Trigonal In6Ga4Al2As9N3 from first principles

In6Ga4Al2As9N3 was built from In3Ga2AlSb6 (P3m1; itself made from InSb by substitution) by rearranging the Al and Ga atoms into a pattern of space group P3m1, then replacing Sb by As, then replacing 25% of the As by N in an ordered pattern.

How was it computed?
Structure relaxed by PBEsol in a DFT program. Relaxed separately: the machine-learned potential PET-MAD-S 1.6.

Computing times, on virtual CPUs of a shared Intel Xeon (Granite Rapids) server
Method | k-points | One run
PBEsol | 9×9×1 | 3.5 min on 2 CPUs
r2SCAN | 9×9×1 | 2.3 min on 2 CPUs
PET-MAD-S 1.6 | n/a | under 1 s on 1 CPU
One run is the wall time to compute the 24-atom cell from scratch, at fixed geometry with those k-points, plus any analysis of its bands, orbitals and charges, which differs between methods.

A machine-learned potential finds that this structure, once disturbed, distorts and gains at least 26 meV per atom. The density of states is a broadened average over interpolated bands, and can be 20% or more from the value at the Fermi level itself.

Where are the atoms?
The crystal is trigonal (P3m1). Its primitive cell in extended XYZ format, in Å:
24
Lattice="3.9531 0 0 -1.9766 3.4235 0 0 0 39.3217" pbc="T T T"
Al 1.977 1.141 6.673
Al 1.977 1.141 16.169
Ga 1.977 1.141 25.93
Ga 0 2.282 12.883
Ga 0 2.282 32.953
Ga 1.977 1.141 36.243
In 0 0 0.494
In 0 0 19.754
In 0 2.282 3.19
In 0 2.282 22.441
In 0 0 10.287
In 0 0 29.489
N 0 0 2.641
N 0 0 21.911
N 0 0 12.429
As 0 2.282 5.836
As 0 2.282 25.1
As 1.977 1.141 9.114
As 1.977 1.141 28.371
As 0 0 32.106
As 0 2.282 15.342
As 0 2.282 35.399
As 1.977 1.141 18.611
As 1.977 1.141 38.667

What does the calculation predict?
Property | Method and value
Formation energy (eV/atom) | PBEsol gives −0.062, PET-MAD-S 1.6 gives −0.203
Volume per atom (Å³) | PBEsol gives 22.17, PET-MAD-S 1.6 gives 22.29
Density of states within 0.4 eV of E_F (states/eV per atom) | PBEsol gives 0.11

It has no band gap in PBEsol.

What is known of its stability?
At 0 K, PET-MAD-S 1.6 finds it unstable against strain.